Relaxed structures: V3Si

In V3Si, every V atom was replaced by Ti or Mn. Each began in the structure of V3Si, and the atoms and the lattice relaxed within its symmetry.

V3Si (Pm-3n), relaxed in r2SCAN-L (VASP):
{"group": "Pm-3n", "cell": {"a": 4.687}, "sites": [["Si", "2a", 0, 0, 0], ["V", "6c", 0, 0.5, 0.25]]}

V3Si (Pm-3n), relaxed in HISS (our DFT code):
{"group": "Pm-3n", "cell": {"a": 4.65}, "sites": [["Si", "2a", 0, 0, 0], ["V", "6c", 0, 0.5, 0.25]]}

Ti3Si (Pm-3n), relaxed in LDA (VASP):
{"group": "Pm-3n", "cell": {"a": 4.892}, "sites": [["Si", "2a", 0, 0, 0], ["Ti", "6c", 0, 0.5, 0.25]]}

Ti3Si (Pm-3n), relaxed in r2SCAN-L (VASP):
{"group": "Pm-3n", "cell": {"a": 4.983}, "sites": [["Si", "2a", 0, 0, 0], ["Ti", "6c", 0, 0.5, 0.25]]}

Ti3Si (Pm-3n), relaxed in HISS (our DFT code):
{"group": "Pm-3n", "cell": {"a": 4.975}, "sites": [["Si", "2a", 0, 0, 0], ["Ti", "6c", 0, 0.5, 0.25]]}

Mn3Si (Pm-3n), spin-polarized, relaxed in LDA (VASP) (doubtful):
{"group": "Pm-3n", "cell": {"a": 4.359}, "sites": [["Mn", "6c", 0, 0.5, 0.25], ["Si", "2a", 0, 0, 0]]}

Mn3Si (Pm-3n), spin-polarized, relaxed in r2SCAN-L (VASP) (doubtful):
{"group": "Pm-3n", "cell": {"a": 4.435}, "sites": [["Mn", "6c", 0, 0.5, 0.25], ["Si", "2a", 0, 0, 0]]}

Ti3Si (Pm-3n), held on the lattice of V3Si, relaxed in PBEsol (our DFT code):
{"group": "Pm-3n", "cell": {"a": 4.649}, "sites": [["Si", "2a", 0, 0, 0], ["Ti", "6c", 0, 0.5, 0.25]]}

Ti3Si (Pm-3n), held on the lattice of V3Si, relaxed in LDA (VASP):
{"group": "Pm-3n", "cell": {"a": 4.616}, "sites": [["Si", "2a", 0, 0, 0], ["Ti", "6c", 0, 0.5, 0.25]]}

Ti3Si (Pm-3n), held on the lattice of V3Si, relaxed in r2SCAN (our DFT code):
{"group": "Pm-3n", "cell": {"a": 4.678}, "sites": [["Si", "2a", 0, 0, 0], ["Ti", "6c", 0, 0.5, 0.25]]}

Ti3Si (Pm-3n), held on the lattice of V3Si, relaxed in r2SCAN-L (VASP):
{"group": "Pm-3n", "cell": {"a": 4.687}, "sites": [["Si", "2a", 0, 0, 0], ["Ti", "6c", 0, 0.5, 0.25]]}

Ti3Si (Pm-3n), held on the lattice of V3Si, relaxed in HISS (our DFT code):
{"group": "Pm-3n", "cell": {"a": 4.65}, "sites": [["Si", "2a", 0, 0, 0], ["Ti", "6c", 0, 0.5, 0.25]]}

Ti3Si (Pm-3n), held on the lattice of V3Si, relaxed in HSE06 (our DFT code):
{"group": "Pm-3n", "cell": {"a": 4.665}, "sites": [["Si", "2a", 0, 0, 0], ["Ti", "6c", 0, 0.5, 0.25]]}
